Relaxed structures: Hf3ZrO8

In Hf3ZrO8, every Zr atom was replaced by Si, V or Sn. Each began in the structure of Hf3ZrO8, and the atoms and the lattice relaxed within its symmetry.

Hf3SiO8 (Cmmm), unstable to distortion according to a learned potential, relaxed in PBEsol (VASP):
{"group": "Cmmm", "cell": {"a": 6.85, "b": 9.84, "c": 3.53}, "sites": [["Hf", "2c", 0, 0.5, 0.5], ["Hf", "4e", 0.25, 0.25, 0], ["O", "4i", 0, 0.1156, 0], ["O", "4i", 0, 0.375, 0], ["O", "8q", 0.2323, 0.1211, 0.5], ["Si", "2d", 0, 0, 0.5]]}

Hf3VO8 (Cmmm), held on the lattice of Hf3ZrO8, spin-polarized, relaxed in PBEsol (VASP):
{"group": "Cmmm", "cell": {"a": 7.116, "b": 10.064, "c": 3.558}, "sites": [["Hf", "2c", 0, 0.5, 0.5], ["Hf", "4e", 0.25, 0.25, 0], ["O", "4i", 0, 0.1184, 0], ["O", "4i", 0, 0.3735, 0], ["O", "8q", 0.2433, 0.1232, 0.5], ["V", "2d", 0, 0, 0.5]]}
